Relaxed structures: CdTe

In CdTe, every Cd atom was replaced by Zn or Ge. Each began in the structure of CdTe, and the atoms and the lattice relaxed within its symmetry.

CdTe (Pnma), relaxed in PBEsol (our DFT code):
{"group": "Pnma", "cell": {"a": 7.09, "b": 4.746, "c": 7.699}, "sites": [["Cd", "4c", 0.12, 0.25, 0.8805], ["Te", "4c", 0.2268, 0.25, 0.5301]]}

CdTe (Pnma), relaxed in r2SCAN (VASP):
{"group": "Pnma", "cell": {"a": 7.347, "b": 4.819, "c": 7.941}, "sites": [["Cd", "4c", 0.1299, 0.25, 0.8808], ["Te", "4c", 0.2447, 0.25, 0.5419]]}

ZnTe (Pnma), relaxed in r2SCAN (VASP) (doubtful: it relaxed to a cell whose proportions differ from the given one's by over 8%):
{"group": "Pnma", "cell": {"a": 7.105, "b": 4.431, "c": 7.52}, "sites": [["Te", "4c", 0.2423, 0.75, 0.0597], ["Zn", "4c", 0.1331, 0.25, 0.889]]}

GeTe (Cmcm), unstable to distortion according to a learned potential, relaxed in PBEsol (our DFT code):
{"group": "Cmcm", "cell": {"a": 5.901, "b": 5.931, "c": 5.908}, "sites": [["Ge", "4c", 0, 0.2735, 0.25], ["Te", "4c", 0, 0.2474, 0.75]]}
